Computed properties of V3HfSSe7 (Cm)

V3HfSSe7 was modelled from Sn3PtSSe7 (Cm; itself made from SnSe2 by substitution) by replacing Pt by Hf, then replacing Sn by V.

We optimised the atoms and lattice with plane-wave r2SCAN+rVV10 in our DFT code, keeping the symmetry. We then ran the hybrid HSE06 (our DFT code) on the result. For comparison we relaxed it with rVV10 (our DFT code).

Computing times, on virtual CPUs of a shared AMD EPYC server
Method | k-points | One run
r2SCAN+rVV10 (our DFT code) | 8×5×8 | 2.1 min on 8 CPUs
r2SCAN+rVV10 (VASP) | 8×5×8 | not given
rVV10 (our DFT code) | 8×5×8 | 3.8 min on 4 CPUs
r2SCAN+rVV10 (our DFT code, second run) | 8×5×8 | 2.1 min on 4 CPUs
HISS (our DFT code) | 4×3×4 | 2.8 min on 6 CPUs
HSE06 (our DFT code) | 8×5×8 | 5.5 min on 16 CPUs
PBEsol+DMFT (w2dynamics) | 10×6×10 | not given
One run is the wall time to compute the 12-atom cell from scratch, at fixed geometry with those k-points, plus any analysis of its bands, orbitals and charges, which differs between methods. DMFT's k-points and times are for primitive cells, which can have fewer atoms, and one run covers its bands and all the iterations of its loop.

r2SCAN+rVV10 tends to overstate a metal's moments. The formation energy's elemental references include the S8 molecule. HSE06 tends to make a metal's bands too wide and its moments too large, so a GGA is often nearer to measurement. The density of states is a broadened average over interpolated bands, and can be 20% or more from the value at the Fermi level itself. Bulk V3HfSSe7 was computed with parallel spins. At its relaxed geometry under rVV10, the lower of two antiparallel starts ends within 15 meV per magnetic atom, so the true order is left open.

The crystal is monoclinic (Cm). Its primitive cell in extended XYZ format, in Å:
12
Lattice="-3.4712 0 0 0 -1.5546 -5.8941 1.7356 -12.4487 0.2303" pbc="T T T"
S -1.736 -1.733 -0.679
Se -1.736 -5.704 -3.671
Se 0 -2.555 -3.451
Se 0 -4.857 -0.779
Se 0 -12.215 -5.049
Se -1.736 -9.098 -4.853
Se -1.736 -11.512 -2.218
Se 0 -8.258 -1.963
V -1.736 -0.812 -2.944
V -1.736 -6.628 -1.232
V 0 -7.33 -4.403
Hf 0 -0.093 -0.023

Method | Formation energy (eV/atom) | Spin moment per atom (μB) | Volume per atom (Å³) | Density of states within 0.4 eV of E_F (states/eV per atom)
r2SCAN+rVV10 | −1.032 | 0.27 | 21.33 | 0.45
HSE06 | n/a | 0.27 | n/a | 0.21
rVV10 | −0.815 | 0.27 | 21.81 | 0.61

It has no band gap in r2SCAN+rVV10, and the states at the Fermi level are mainly V d and Se p. It has none in HSE06 either. Local-orbital PBEsol in the program CP2K has no result, as it didn't converge within the allowed steps. Dynamical mean-field theory (PBEsol+DMFT in w2dynamics; U = 4.9 eV and J = 0.64 eV on V d; a static U of 3 eV on S p and 3 eV on Se p) describes the paramagnet at 600 K. Such results depend on U and J, and some true Mott insulators stay metals. The paramagnet is a Fermi liquid. It has a mass enhancement of 1.8 and unscreened d moments of up to 0.9 μB.